Relaxed structures: Ge3C

Shear strain was applied to Ge3C between [100] and [001]. The strain is the decrease of the right angle between them, in hundredths of a radian. Only the atoms relaxed in the strained cells.

Ge3C (P-4m2), +1.2% shear strain between [100] and [001], relaxed in PBE (GPAW):
{"group": "Pm", "cell": {"a": 3.644, "b": 3.644, "c": 5.295, "beta": 90.69}, "sites": [["C", "1a", 0.9991, 0, 0.5], ["Ge", "1a", 0.4978, 0, 0.2942], ["Ge", "1b", 0.0002, 0.5, 0.7058], ["Ge", "1b", 0.5029, 0.5, 0]]}

Ge3C (P-4m2), +2.4% shear strain between [100] and [001], relaxed in PBE (GPAW):
{"group": "Pm", "cell": {"a": 3.644, "b": 3.644, "c": 5.295, "beta": 91.38}, "sites": [["C", "1a", 0.9981, 0, 0.5], ["Ge", "1a", 0.4954, 0, 0.2941], ["Ge", "1b", 0.0006, 0.5, 0.7057], ["Ge", "1b", 0.506, 0.5, 0.0001]]}

Ge3C (P-4m2), +3.6% shear strain between [100] and [001], relaxed in PBE (GPAW):
{"group": "Pm", "cell": {"a": 3.644, "b": 3.644, "c": 5.296, "beta": 92.06}, "sites": [["C", "1a", 0.997, 0, 0.5001], ["Ge", "1a", 0.4929, 0, 0.2941], ["Ge", "1b", 0.0009, 0.5, 0.7055], ["Ge", "1b", 0.5091, 0.5, 0.0003]]}
